In4GaAs5 (I-4)

The starting structure is that of InAs (F-43m), with 1/5 of the In replaced by Ga in one ordered arrangement.

How was it computed?
The geometry is from r2SCAN (VASP, 450 eV cutoff) under symmetry constraints. Single-point runs followed with the hybrid HSEsol (VASP). Values from PBEsol (VASP) follow a separate relaxation.

Computing times, on virtual CPUs of a shared Intel Xeon server
Method | k-points | One run
r2SCAN (VASP) | 5×5×5 | not given
r2SCAN (GPAW) | 5×5×5 | 2 min on 8 CPUs
PBEsol (VASP) | 5×5×5 | not given
HSEsol (VASP) | 3×3×3 | not given
One run is the wall time to compute the 10-atom cell from scratch, at fixed geometry with those k-points, plus any analysis of its bands, orbitals and charges, which differs between methods.

Where are the atoms?
The crystal is tetragonal (I-4). Its primitive cell in fractional coordinates:
a, b, c = 7.37, 7.37, 7.37 Å; α, β, γ = 99.61°, 99.61°, 131.77°
Ga 0.75 0.25 0.5
As 0 0 0
As 0.6097 0.8244 0.4027
As 0.1756 0.5784 0.7853
As 0.793 0.3903 0.2147
As 0.4216 0.207 0.5973
In 0.5468 0.6499 0.6953
In 0.1485 0.4532 0.1031
In 0.3501 0.0454 0.8969
In 0.9546 0.8515 0.3047

What is known of its stability?
At 0 K, PBEsol finds no imaginary vibration at the zone centre.

What does the calculation predict?
Method | Band gap (eV) | Formation energy (eV/atom) | Volume per atom (Å³) | Bulk modulus (GPa)
r2SCAN | 0.21 | −0.401 | 27.25 | n/a
HSEsol | 0.41 | n/a | n/a | n/a
PBEsol | 0.00 | −0.215 | 27.04 | 58

The r2SCAN gap is so narrow that the bands may be crossed or inverted.

What has been measured?
The measured band gap is 0.54 eV at 12 K (Bergstrom, 2010; the middle of 3 reports; on samples of about this composition whose sites are disordered), while HSEsol gives 0.41 eV.